Orthorhombic Ag5AuSn2 from first principles

Ag5AuSn2 was derived from Ag5CuSn2 (Pmm2; itself made from Ag3Sn by substitution) by replacing Cu by Au.

VASP relaxed the cell in PBE, with PBE PAW potentials (Ag, Sn_d, Au), a 500 eV cutoff, Gaussian smearing of 0.1 eV. A copy was also relaxed with the machine-learned potential PET-OMat-S.

Computing times, on virtual CPUs of a shared server
Method | k-points | One run
PBE (VASP) | 8×6×7 | 3.7 min on 1 CPU
rSCAN (VASP) | 8×6×7 | 2.6 min on 8 CPUs
PET-OMat-S | n/a | under 1 s on 1 CPU
One run is the wall time to compute the 8-atom cell from scratch, at fixed geometry with those k-points, plus any analysis of its bands, orbitals and charges, which differs between methods.

The density of states is a broadened average over interpolated bands, and can be 20% or more from the value at the Fermi level itself.

The crystal is orthorhombic (Pmm2). Its primitive cell in JSON:
{"lattice_angstrom": [[0.0, 0.0, 4.8911], [6.0147, 0.0, 0.0], [0.0, 5.283, 0.0]], "species": ["Au", "Ag", "Ag", "Ag", "Ag", "Ag", "Sn", "Sn"], "fractional": [[0.5, 0.0, 0.6706], [0.0, 0.5, 0.3258], [0.0, 0.2523, 0.8418], [0.5, 0.2498, 0.1583], [0.0, 0.7477, 0.8418], [0.5, 0.7502, 0.1583], [0.0, 0.0, 0.3433], [0.5, 0.5, 0.6599]]}

Method | Formation energy (eV/atom) | Volume per atom (Å³) | Bulk modulus (GPa) | Density of states at E_F (states/eV per atom)
PBE | −0.044 | 19.43 | n/a | 0.30
PET-OMat-S | −0.047 | 19.43 | 78 | n/a

It has no band gap in PBE.

At 0 K, PET-OMat-S finds no imaginary vibration in a supercell of 64 atoms.